Nb3Ti4Mo (P4/mmm)

This crystal was built from Nb3W4Mo (P4/mmm) by replacing W by Ti.

Method
r2SCAN: meta-GGA DFT (our DFT code), gave the structure
HSE06: hybrid DFT (our DFT code), at the r2SCAN geometry
PBEsol: plane-wave DFT (our DFT code), relaxed for itself
PET-OMat-S: machine-learned potential, relaxed for itself

Computing times, on virtual CPUs of a shared AMD EPYC server
Method | k-points | One run
r2SCAN (our DFT code) | 13×13×3 | 58 s on 1 CPU
PBEsol (our DFT code) | 13×13×3 | 36 s on 1 CPU
MGGAC (VASP) | 13×13×3 | not given
r2SCAN+SOC (our DFT code) | 13×13×3 | 69 s on 2 CPUs
HSE06 (our DFT code) | 11×11×3 | 32 s on 8 CPUs
PET-OMat-S | n/a | under 1 s on 1 CPU
One run is the wall time to compute the 8-atom cell from scratch, at fixed geometry with those k-points, plus any analysis of its bands, orbitals and charges, which differs between methods.

A machine-learned potential finds that this structure, once disturbed, distorts and gains at least 5 meV per atom. HSE06 tends to make a metal's bands too wide and its moments too large, so a GGA is often nearer to measurement. The density of states is a broadened average over interpolated bands, and can be 20% or more from the value at the Fermi level itself.

Structure
The crystal is tetragonal (P4/mmm). Its primitive cell in extended XYZ format, in Å:
8
Lattice="3.1827 0 0 0 3.1827 0 0 0 13.4264" pbc="T T T"
Nb 0 0 0
Nb 0 0 3.402
Nb 0 0 10.025
Mo 0 0 6.713
Ti 1.591 1.591 1.689
Ti 1.591 1.591 11.738
Ti 1.591 1.591 5.212
Ti 1.591 1.591 8.214

Properties
Method | Formation energy (eV/atom) | Volume per atom (Å³) | Density of states at E_F (states/eV per atom)
r2SCAN | 0.060 | 17.00 | 1.72
HSE06 | n/a | n/a | 1.41
PBEsol | 0.037 | 16.43 | 1.83
PET-OMat-S | 0.039 | 17.14 | n/a

It has no band gap in r2SCAN, and the states at the Fermi level are mainly Ti d and Nb d. It has none in HSE06 either.

Stability
At 0 K, PET-OMat-S finds a vibration that is very soft or unstable. In r2SCAN it is unstable against its elements.